Y4In3GaAl8 (I4/mmm)

This crystal was derived from YGaAl2 (P4/mmm) by replacing 75% of the Ga by In in an ordered pattern.

Our DFT code relaxed the cell in r2SCAN, with our DFT code's soft PAW datasets, plane waves to 500 eV, Gaussian smearing of 0.1 eV. A copy was also relaxed with PBEsol (our DFT code), the machine-learned potential MACE-MPA-0 and the hybrid HSEsol (our DFT code).

Computing times, on virtual CPUs of a shared AMD EPYC server
Method | k-points | One run
r2SCAN (our DFT code) | 5×5×5 | 56 s on 1 CPU
r2SCAN (VASP) | 5×5×5 | not given
PBEsol (our DFT code) | 5×5×5 | 30 s on 1 CPU
r2SCAN (our DFT code, second run) | 5×5×5 | 53 s on 1 CPU
HSE06 (our DFT code) | 5×5×5 | 67 s on 8 CPUs
HSEsol (our DFT code) | 5×5×5 | 67 s on 8 CPUs
MACE-MPA-0 | n/a | under 1 s on 1 CPU
One run is the wall time to compute the 16-atom cell from scratch, at fixed geometry with those k-points, plus any analysis of its bands, orbitals and charges, which differs between methods.

HSEsol tends to make a metal's bands too wide and its moments too large, so a GGA is often nearer to measurement. HSEsol is HSE06's screened hybrid on PBEsol in place of PBE. The density of states is a broadened average over interpolated bands, and can be 20% or more from the value at the Fermi level itself.

data_Y4In3GaAl8
_symmetry_space_group_name_H-M 'I4/mmm'
_symmetry_Int_Tables_number 139
_cell_length_a 8.707
_cell_length_b 8.707
_cell_length_c 8.612
_cell_angle_alpha 90
_cell_angle_beta 90
_cell_angle_gamma 90
loop_
_atom_site_label
_atom_site_fract_x
_atom_site_fract_y
_atom_site_fract_z
Al1 0 0.2433 0.2503
In1 0 0.5 0
In2 0 0 0
Ga1 0 0 0.5
Y1 0.254 0.254 0

At 0 K, PBEsol finds no imaginary vibration at the zone centre. Its r2SCAN energy of mixing from YGaAl2 and YInAl2 in the P4/mmm structure is +4 meV/atom.

Property | r2SCAN | PBEsol | MACE-MPA-0 | HSEsol
Formation energy (eV/atom) | −0.440 | −0.438 | −0.399 | n/a
Volume per atom (Å³) | 20.40 | 19.97 | 20.82 | 19.90
Bulk modulus (GPa) | n/a | 74 | 64 | n/a
Density of states within 0.4 eV of E_F (states/eV per atom) | 0.33 | 0.35 | n/a | 0.29
Shear modulus (GPa) | n/a | 53 | 44 | n/a
Debye temperature from elasticity (K) | n/a | 391 | 359 | n/a

It has no band gap in r2SCAN. It has none in HSE06 or HSEsol either.